Relaxed structures: CaO3

Films of CaO3 were cut with (010) or (100) faces. Each has the bulk's composition, and bare surfaces. The in-plane lattice was held at the bulk's, and all atoms relaxed.

The (010) surface of CaO3 (Aea2), 9.1 Å film, relaxed in HSE06 (VASP):
24
Lattice="5.6137 0 0 0 5.7878 0 0 0 20.8327" pbc="T T F"
O 4.854 0.79 6.611
O 2.047 2.103 6.611
O 2.937 3.013 7.252
O 0.13 5.669 7.252
Ca 2.796 0.048 7.444
Ca 5.603 2.846 7.444
O 2.159 3.703 8.256
O 4.966 4.978 8.256
O 2.163 0.784 9.572
O 4.97 2.11 9.572
Ca 0.013 0 10.416
O 3.011 0 10.416
O 0.204 2.894 10.416
Ca 2.82 2.894 10.416
O 4.97 3.677 11.261
O 2.163 5.004 11.261
O 4.966 0.809 12.577
O 2.159 2.084 12.577
Ca 5.603 2.942 13.389
Ca 2.796 5.74 13.389
O 0.13 0.119 13.581
O 2.937 2.775 13.581
O 2.047 3.684 14.221
O 4.854 4.997 14.221

The (010) surface of CaO3 (Aea2), 9.1 Å film, relaxed in PBEsol (GPAW):
24
Lattice="5.5943 0 0 0 5.6528 0 0 0 20.8327" pbc="T T F"
O 4.843 0.76 6.572
O 2.046 2.067 6.572
O 2.93 2.934 7.275
O 0.133 5.545 7.275
Ca 2.798 0.043 7.444
Ca 0.001 2.783 7.444
O 2.122 3.62 8.293
O 4.919 4.859 8.293
O 2.151 0.768 9.545
O 4.948 2.058 9.545
Ca 0.035 0 10.416
O 3.007 0 10.416
O 0.21 2.826 10.416
Ca 2.832 2.826 10.416
O 4.948 3.595 11.288
O 2.151 4.884 11.288
O 4.919 0.794 12.54
O 2.122 2.033 12.54
Ca 0.001 2.869 13.388
Ca 2.798 5.61 13.388
O 0.133 0.108 13.557
O 2.93 2.719 13.557
O 2.046 3.586 14.261
O 4.843 4.893 14.261

The (010) surface of CaO3 (Aea2), 9.1 Å film, relaxed in r2SCAN (VASP):
24
Lattice="5.607 0 0 0 5.6719 0 0 0 20.8327" pbc="T T F"
O 4.856 0.756 6.52
O 2.052 2.08 6.52
O 2.946 2.955 7.243
O 0.142 5.553 7.243
Ca 2.798 0.036 7.403
Ca 5.601 2.8 7.403
O 2.124 3.625 8.277
O 4.928 4.883 8.277
O 2.153 0.765 9.527
O 4.956 2.071 9.527
Ca 0.031 0 10.416
O 3.02 0 10.416
O 0.216 2.836 10.416
Ca 2.834 2.836 10.416
O 4.956 3.601 11.305
O 2.153 4.906 11.305
O 4.928 0.789 12.556
O 2.124 2.047 12.556
Ca 5.601 2.871 13.43
Ca 2.798 5.636 13.43
O 0.142 0.119 13.589
O 2.946 2.717 13.589
O 2.052 3.592 14.312
O 4.856 4.916 14.312

The (100) surface of CaO3 (Aea2), 11.3 Å film, relaxed in HSE06 (VASP):
16
Lattice="4.1273 0.0067 0 -0.3162 4.1152 0 0 0 22.9876" pbc="T T F"
O 2.061 0.848 6.452
O 1.998 2.146 7.039
Ca 4.097 0.026 7.208
O 0.824 2.17 7.882
O 3.053 0.125 9.299
Ca 1.886 2.074 10.033
O 0.13 0.149 10.071
O -0.139 3.049 10.824
O 2.082 0.995 12.164
O 2.036 2.21 12.916
Ca 4.108 0.02 12.955
O 0.831 2.179 13.688
O 3.046 0.116 15.105
Ca 1.875 2.081 15.78
O 0.092 0.085 15.949
O -0.161 2.903 16.536

The (100) surface of CaO3 (Aea2), 11.3 Å film, relaxed in PBEsol (GPAW):
16
Lattice="4.1208 -0.0005 0 -0.3229 4.1081 0 0 0 22.9876" pbc="T T F"
O 2.076 0.838 6.573
O 2.012 2.132 7.172
Ca 4.106 0.028 7.321
O 0.784 2.171 7.971
O 3.015 0.129 9.352
O 0.126 0.148 10.108
Ca 1.887 2.079 10.065
O -0.136 3.019 10.843
O 2.086 0.964 12.144
Ca 4.109 0.025 12.923
O 2.025 2.202 12.879
O 0.794 2.183 13.636
O 3.005 0.116 15.016
Ca 1.884 2.083 15.667
O 0.113 0.078 15.816
O -0.145 2.893 16.414

The (100) surface of CaO3 (Aea2), 11.3 Å film, relaxed in r2SCAN (VASP):
16
Lattice="4.1449 -0.0142 0 -0.3384 4.1311 0 0 0 22.9876" pbc="T T F"
O 2.088 0.849 6.547
O 2.035 2.145 7.188
Ca 4.126 0.014 7.296
O 0.773 2.185 7.956
O 3.026 0.113 9.343
O 0.127 0.148 10.101
Ca 1.888 2.075 10.06
O -0.148 3.025 10.839
O 2.094 0.952 12.149
Ca 4.13 0.002 12.928
O 2.031 2.206 12.886
O 0.784 2.186 13.644
O 3.015 0.113 15.031
Ca 1.885 2.087 15.692
O 0.132 0.086 15.799
O -0.153 2.922 16.44
